Crystal record: Hf2ZrSnS7Te (Cm)

Hf2ZrSnS7Te was modelled from Hf2Zr2S7Te (Cm; itself made from HfS2 by substitution) by making a 1 + 1 superlattice of Zr and Sn (100) planes (on the ordered crystal's own axes).

Method
The geometry is from r2SCAN+D3(BJ) (VASP, 450 eV cutoff) under symmetry constraints. Values from rev-vdW-DF2 (VASP) follow a separate relaxation.

Computing times, on virtual CPUs of a shared Intel Xeon server
Method | k-points | One run
r2SCAN+D3(BJ) (VASP) | 9×6×9 | not given
r2SCAN+D3(BJ) (GPAW) | 9×6×9 | 52 min on 8 CPUs
rev-vdW-DF2 (VASP) | 9×6×9 | not given
SCAN+rVV10 (VASP) | 9×6×9 | not given
One run is the wall time to compute the 12-atom cell from scratch, at fixed geometry with those k-points, plus any analysis of its bands, orbitals and charges, which differs between methods.

The formation energy's elemental references include the S8 molecule. The density of states is a broadened average over interpolated bands, and can be 20% or more from the value at the Fermi level itself.

Structure
The crystal is monoclinic, Cm (No. 8), with a = 25.296 Å, b = 3.650 Å, c = 6.452 Å, β = 104.8°. Its sites are S 2a (0.8113, 0, 0.475), 2a (0.4318, 0, 0.764), 2a (0.3121, 0, 0.984), 2a (0.9377, 0, 0.274), 2a (0.0531, 0, 0.745), 2a (0.6956, 0, 0.029), 2a (0.1958, 0, 0.525); Sn 2a (0.4996, 0, 0.500); Zr 2a (0.7541, 0, 0.753); Te 2a (0.5701, 0, 0.223); Hf 2a (0.9851, 0, 0.976), 2a (0.2536, 0, 0.253).

Properties
Formation energy (eV/atom): r2SCAN+D3(BJ) gives −1.431, rev-vdW-DF2 gives −1.299
Volume per atom (Å³): r2SCAN+D3(BJ) gives 24.00, rev-vdW-DF2 gives 23.86
Density of states within 0.4 eV of E_F (states/eV per atom): r2SCAN+D3(BJ) gives 0.10, rev-vdW-DF2 gives 0.13

It has no band gap in r2SCAN+D3(BJ), and the states at the Fermi level are mainly Hf d, Sn s and S p.